Magnetic moments of KV2MoO8 (C2/m)

The starting structure is that of RbScMo2O8 (P-3m1), with Mo replaced by V, Sc replaced by Mo, and Rb replaced by K.

Method
VASP relaxed the atoms and the lattice in PBE+U, with PBE PAW potentials (O, K_sv, V_pv, Mo_pv), a 520 eV cutoff, Gaussian smearing of 0.05 eV, U = 3.25 eV on V d, U = 4.38 eV on Mo d and 5×5×5 k-points along the computed cell's own vectors. r2SCAN was run once at that geometry, with no U, from the same starting spins. The spins are collinear and spin–orbit coupling is left out, so no moment has an orbital part. An atom's moment is the part within a sphere round it, so the atoms' moments needn't add up to the cell's. In a test, a search of spin orders like the one below ended with antiparallel spins for three in four known antiferromagnets, and with parallel ones for seven in eight ferromagnets.

Computing times, on virtual CPUs of a shared server
Method | k-points | Work | Runs | Total CPU time
PBE+U (VASP) | 5×5×5 | 1 cell of 24 atoms, relaxed | 15 | 19 h
r2SCAN (VASP) | 5×5×5 | 1 cell of 24 atoms, fixed geometry | 1 | 3.6 h
A total includes any relaxation, mostly from another method's geometry, and further runs for band edges, spin states, other properties or references, whose cells and meshes can differ.

A machine-learned potential finds that the relaxed structure, once disturbed, distorts and gains about 8 meV per atom or more. The PBE+U formation energy is against the pure elements, each relaxed by the same method but with no U on V or Mo. It includes the fitted corrections of Wang et al. (2021) that the Materials Project uses: −0.687 eV for each O, −1.700 eV for each V and −3.202 eV for each Mo. In a test on known compounds, such values lay typically 0.05 eV per atom from measured enthalpies, and over 0.18 in one case of ten. It doesn't show whether the crystal is stable against other compounds.

Results
Net spin moment of the 24-atom cell: PBE+U gives 0.00 μB, r2SCAN gives 0.01 μB
Formation energy: PBE+U gives −2.284 eV/atom
Volume: PBE+U gives 17.34 Å³ per atom

In PBE+U the state given has antiparallel spins that cancel, and a gap at the computed k-points. Its spins started with sizes of 1 μB on Mo. The cell was doubled to hold this order. The crystal was first relaxed from a start with parallel spins, and two other patterns of signs were then tried at that geometry. The lower lay 102 meV per atom of Mo below the first state, so it was relaxed in its turn and is the one given. The first had parallel spins, with a net moment of 2.00 μB for this cell. An order that wasn't tried may lie lower. The relaxation kept the symmetry of the atoms and their starting spins. Any distortions of under 0.02 Å were then averaged out. The crystal started in the space group P-3m1 and ended in C2/m. That change may belong to this one state at 0 K, and need not be seen in a sample.

Structure
The crystal is monoclinic (C2/m). Its 24-atom cell in POSCAR format:
KV2MoO8
1.0
-5.6525 0 0
2.8262 -4.9192 -7.5785
2.8262 -4.8332 7.5226
O K V Mo
16 2 4 2
Direct
0.8513 0.4165 0.7714
0.1487 0.5835 0.2286
0.8539 0.6898 0.0181
0.1461 0.3102 0.9819
0.3367 0.4165 0.7714
0.6633 0.5835 0.2286
0.6567 0.6293 0.6841
0.3433 0.3707 0.3159
0.8513 0.9165 0.2714
0.1487 0.0835 0.7286
0.8539 0.1898 0.5181
0.1461 0.8102 0.4819
0.3367 0.9165 0.2714
0.6633 0.0835 0.7286
0.6567 0.1293 0.1841
0.3433 0.8707 0.8159
0 0 0
0 0.5 0.5
0.6718 0.5357 0.8079
0.3282 0.4643 0.1921
0.6718 0.0357 0.3079
0.3282 0.9643 0.6921
0 0.75 0.25
0 0.25 0.75

Spin moments in μB, in the same order of atoms:
PBE+U: 0.00 0.00 −0.02 0.02 0.00 0.00 0.01 −0.01 0.00 0.00 0.02 −0.02 0.00 0.00 −0.01 0.01 0.00 0.00 −0.07 0.07 0.07 −0.07 0.88 −0.88
r2SCAN: −0.01 0.01 0.00 0.00 −0.01 0.01 −0.01 0.01 0.01 −0.01 0.00 0.00 0.01 −0.01 0.01 −0.01 0.00 0.00 0.12 −0.12 −0.12 0.12 −0.56 0.56